Relaxed structures: Hf2Ni2GeSi3

In Hf2Ni2GeSi3, every Hf atom was replaced by Ti or Zr. Each began in the structure of Hf2Ni2GeSi3, and the atoms and the lattice relaxed within its symmetry.

Hf2Ni2GeSi3 (Pm), relaxed in PBEsol (Quantum ESPRESSO):
{"group": "Pm", "cell": {"a": 6.01, "b": 2.952, "c": 6.701, "beta": 90.26}, "sites": [["Ge", "1b", 0.3236, 0.5, 0.9965], ["Hf", "1a", 0.5056, 0, 0.6861], ["Hf", "1a", 0.9954, 0, 0.8079], ["Ni", "1b", 0.4939, 0.5, 0.3193], ["Ni", "1b", 0.9908, 0.5, 0.186], ["Si", "1a", 0.1788, 0, 0.4103], ["Si", "1a", 0.686, 0, 0.0972], ["Si", "1b", 0.8259, 0.5, 0.4967]]}

Hf2Ni2GeSi3 (Pm), relaxed in LAK (VASP):
{"group": "Pm", "cell": {"a": 6.05, "b": 3.037, "c": 6.773, "beta": 90.03}, "sites": [["Ge", "1b", 0.3249, 0.5, 0.9936], ["Hf", "1a", 0.5047, 0, 0.6828], ["Hf", "1a", 0.9963, 0, 0.8094], ["Ni", "1b", 0.4984, 0.5, 0.3153], ["Ni", "1b", 0.9889, 0.5, 0.191], ["Si", "1a", 0.1749, 0, 0.4118], ["Si", "1a", 0.6831, 0, 0.0932], ["Si", "1b", 0.8289, 0.5, 0.5029]]}

Ti2Ni2GeSi3 (Pm), relaxed in PBEsol (Quantum ESPRESSO):
{"group": "Pm", "cell": {"a": 5.89, "b": 2.836, "c": 6.498, "beta": 91.32}, "sites": [["Ge", "1b", 0.3196, 0.5, 0.9741], ["Ni", "1b", 0.4872, 0.5, 0.3201], ["Ni", "1b", 0.9968, 0.5, 0.1854], ["Si", "1a", 0.1823, 0, 0.4292], ["Si", "1a", 0.6862, 0, 0.089], ["Si", "1b", 0.8248, 0.5, 0.505], ["Ti", "1a", 0.518, 0, 0.6892], ["Ti", "1a", 0.9852, 0, 0.808]]}

Zr2Ni2GeSi3 (Pm), relaxed in PBEsol (Quantum ESPRESSO):
{"group": "Pm", "cell": {"a": 6.019, "b": 2.934, "c": 6.801, "beta": 90.31}, "sites": [["Ge", "1b", 0.3243, 0.5, 0.0009], ["Ni", "1b", 0.4938, 0.5, 0.3193], ["Ni", "1b", 0.9914, 0.5, 0.186], ["Si", "1a", 0.1784, 0, 0.4094], ["Si", "1a", 0.6857, 0, 0.0987], ["Si", "1b", 0.8261, 0.5, 0.4918], ["Zr", "1a", 0.5054, 0, 0.687], ["Zr", "1a", 0.995, 0, 0.8068]]}

Zr2Ni2GeSi3 (Pm), relaxed in LAK (VASP):
{"group": "Pm", "cell": {"a": 6.079, "b": 3.006, "c": 6.915, "beta": 90.11}, "sites": [["Ge", "1b", 0.3251, 0.5, 0.0004], ["Ni", "1b", 0.4982, 0.5, 0.3153], ["Ni", "1b", 0.9906, 0.5, 0.191], ["Si", "1a", 0.1745, 0, 0.4107], ["Si", "1a", 0.6832, 0, 0.0952], ["Si", "1b", 0.8282, 0.5, 0.4951], ["Zr", "1a", 0.5042, 0, 0.6842], ["Zr", "1a", 0.996, 0, 0.808]]}

Ti2Ni2GeSi3 (Pm), held on the lattice of Hf2Ni2GeSi3, relaxed in PBEsol (Quantum ESPRESSO):
{"group": "Pm", "cell": {"a": 6.01, "b": 2.952, "c": 6.701, "beta": 90.26}, "sites": [["Ge", "1b", 0.3172, 0.5, 0.9773], ["Ni", "1b", 0.495, 0.5, 0.3169], ["Ni", "1b", 0.9926, 0.5, 0.1903], ["Si", "1a", 0.1841, 0, 0.4214], ["Si", "1a", 0.6879, 0, 0.0886], ["Si", "1b", 0.8232, 0.5, 0.511], ["Ti", "1a", 0.5111, 0, 0.6883], ["Ti", "1a", 0.9888, 0, 0.8063]]}
